Relaxed structures: Zr4CuGa

Films of Zr4CuGa with (101) faces were cut to different thicknesses. Each has the bulk's composition, and bare surfaces. The in-plane lattice was held at the bulk's, and all atoms relaxed.

The (101) surface of Zr4CuGa (P4/mcc), 4.1 Å film, relaxed in r2SCAN:
12
Lattice="6.7159 0 0 0 8.5305 0 0 0 15.8257" pbc="T T F"
Zr 4.131 0.799 6.605
Ga 3.336 3.508 6.69
Zr 1.11 5.275 6.766
Cu 6.7 7.857 6.919
Zr 4.423 6.107 7.318
Zr 1.079 1.909 7.495
Zr 5.637 3.496 8.331
Zr 2.293 7.828 8.507
Cu 0.016 6.078 8.907
Zr 5.606 0.129 9.06
Ga 3.38 1.897 9.136
Zr 2.585 4.606 9.221

The (101) surface of Zr4CuGa (P4/mcc), 4.1 Å film, relaxed in PBEsol:
12
Lattice="6.7055 0 0 0 8.4146 0 0 0 15.8257" pbc="T T F"
Zr 4.161 0.774 6.647
Ga 3.33 3.464 6.692
Zr 1.08 5.165 6.759
Cu 6.697 7.737 6.925
Zr 4.413 6.037 7.344
Zr 1.086 1.876 7.491
Zr 5.619 3.455 8.334
Zr 2.293 7.709 8.481
Cu 0.008 6.009 8.9
Zr 5.626 0.166 9.067
Ga 3.375 1.868 9.134
Zr 2.545 4.557 9.179

The (101) surface of Zr4CuGa (P4/mcc), 4.1 Å film, relaxed in r2SCAN+rVV10:
12
Lattice="6.7009 0 0 0 8.4995 0 0 0 15.8257" pbc="T T F"
Zr 4.124 0.794 6.608
Ga 3.33 3.495 6.691
Zr 1.108 5.261 6.757
Cu 6.685 7.83 6.923
Zr 4.415 6.086 7.314
Zr 1.074 1.901 7.491
Zr 5.627 3.484 8.335
Zr 2.286 7.798 8.511
Cu 0.016 6.055 8.902
Zr 5.593 0.124 9.069
Ga 3.37 1.89 9.135
Zr 2.577 4.591 9.218

The (101) surface of Zr4CuGa (P4/mcc), 6.1 Å film, relaxed in r2SCAN:
18
Lattice="6.7159 0 0 0 8.5305 0 0 0 17.8531" pbc="T T F"
Zr 4.343 0.901 6.625
Ga 3.356 3.517 6.701
Zr 1.076 5.241 6.724
Cu 6.685 7.817 6.92
Zr 1.007 1.831 7.319
Zr 4.437 6.147 7.365
Zr 5.671 3.549 8.577
Zr 2.38 7.77 8.574
Ga 3.312 1.921 8.927
Cu 0.013 6.186 8.927
Zr 5.671 0.293 9.276
Zr 2.38 4.602 9.279
Zr 1.007 2.011 10.534
Zr 4.437 6.225 10.488
Cu 6.685 4.556 10.934
Zr 1.076 7.131 11.129
Ga 3.356 0.325 11.152
Zr 4.343 2.941 11.228

The (101) surface of Zr4CuGa (P4/mcc), 6.1 Å film, relaxed in PBEsol:
18
Lattice="6.7055 0 0 0 8.4146 0 0 0 17.8531" pbc="T T F"
Zr 4.365 0.864 6.662
Ga 3.36 3.463 6.729
Zr 1.073 5.122 6.76
Cu 6.673 7.688 6.941
Zr 1.008 1.805 7.347
Zr 4.415 6.069 7.396
Zr 5.666 3.502 8.575
Zr 2.353 7.671 8.574
Ga 3.314 1.895 8.927
Cu 0.001 6.102 8.927
Zr 5.666 0.288 9.278
Zr 2.353 4.533 9.279
Zr 1.008 1.984 10.506
Zr 4.415 6.136 10.457
Cu 6.673 4.516 10.912
Ga 3.36 0.326 11.124
Zr 1.073 7.082 11.093
Zr 4.365 2.925 11.191

The (101) surface of Zr4CuGa (P4/mcc), 6.1 Å film, relaxed in r2SCAN+rVV10:
18
Lattice="6.7009 0 0 0 8.4995 0 0 0 17.8531" pbc="T T F"
Zr 4.328 0.89 6.622
Ga 3.351 3.504 6.704
Zr 1.077 5.235 6.719
Cu 6.67 7.791 6.926
Zr 1.006 1.828 7.319
Zr 4.427 6.125 7.364
Zr 5.66 3.538 8.576
Zr 2.371 7.744 8.578
Ga 3.309 1.914 8.927
Cu 0.012 6.164 8.927
Zr 5.66 0.29 9.277
Zr 2.371 4.583 9.276
Zr 1.006 2 10.534
Zr 4.427 6.203 10.489
Cu 6.67 4.536 10.927
Ga 3.351 0.324 11.149
Zr 1.077 7.093 11.134
Zr 4.328 2.938 11.231

The (101) surface of Zr4CuGa (P4/mcc), 8.1 Å film, relaxed in r2SCAN:
24
Lattice="6.7159 0 0 0 8.5305 0 0 0 19.8806" pbc="T T F"
Zr 4.207 0.882 6.58
Ga 3.378 3.542 6.691
Zr 1.03 5.287 6.724
Cu 6.601 7.846 6.89
Zr 1.057 1.875 7.289
Zr 4.439 6.157 7.452
Zr 5.721 3.533 8.475
Zr 2.255 7.861 8.516
Ga 3.354 1.975 8.914
Cu 6.71 6.176 8.937
Zr 5.673 0.299 9.257
Zr 2.327 4.614 9.252
Zr 1.043 1.98 10.624
Zr 4.389 6.196 10.629
Cu 0.005 4.633 10.943
Ga 3.362 0.304 10.967
Zr 4.461 2.949 11.365
Zr 0.994 7.277 11.406
Zr 2.277 4.652 12.429
Zr 5.659 0.404 12.591
Cu 0.115 2.963 12.991
Zr 5.686 5.523 13.156
Ga 3.338 7.267 13.189
Zr 2.509 1.397 13.3

The (101) surface of Zr4CuGa (P4/mcc), 8.1 Å film, relaxed in PBEsol:
24
Lattice="6.7055 0 0 0 8.4146 0 0 0 19.8806" pbc="T T F"
Zr 4.21 0.808 6.638
Ga 3.38 3.47 6.715
Zr 1.04 5.171 6.776
Cu 6.593 7.707 6.926
Zr 1.06 1.822 7.324
Zr 4.418 6.056 7.493
Zr 5.707 3.471 8.486
Zr 2.237 7.743 8.537
Ga 3.35 1.942 8.931
Cu 6.695 6.093 8.959
Zr 5.672 0.285 9.278
Zr 2.315 4.548 9.265
Zr 1.034 1.963 10.603
Zr 4.39 6.115 10.616
Ga 3.355 0.306 10.95
Cu 0.011 4.57 10.922
Zr 4.468 2.92 11.344
Zr 0.998 7.191 11.395
Zr 2.288 4.607 12.387
Zr 5.645 0.426 12.557
Cu 0.112 2.956 12.955
Zr 5.665 5.492 13.105
Zr 2.496 1.44 13.242
Ga 3.326 7.193 13.165

The (101) surface of Zr4CuGa (P4/mcc), 8.1 Å film, relaxed in r2SCAN+rVV10:
24
Lattice="6.7009 0 0 0 8.4995 0 0 0 19.8806" pbc="T T F"
Zr 4.197 0.869 6.581
Ga 3.367 3.527 6.697
Zr 1.028 5.272 6.722
Cu 6.586 7.816 6.898
Zr 1.049 1.865 7.291
Zr 4.427 6.134 7.453
Zr 5.707 3.521 8.477
Zr 2.25 7.828 8.524
Ga 3.346 1.965 8.913
Cu 6.695 6.154 8.941
Zr 5.66 0.295 9.262
Zr 2.32 4.597 9.254
Zr 1.041 1.975 10.619
Zr 4.38 6.173 10.627
Cu 0.006 4.616 10.94
Ga 3.355 0.305 10.967
Zr 4.451 2.942 11.357
Zr 0.994 7.249 11.403
Zr 2.274 4.636 12.428
Zr 5.652 0.406 12.59
Cu 0.114 2.954 12.983
Zr 5.673 5.499 13.158
Ga 3.334 7.243 13.184
Zr 2.503 1.402 13.299
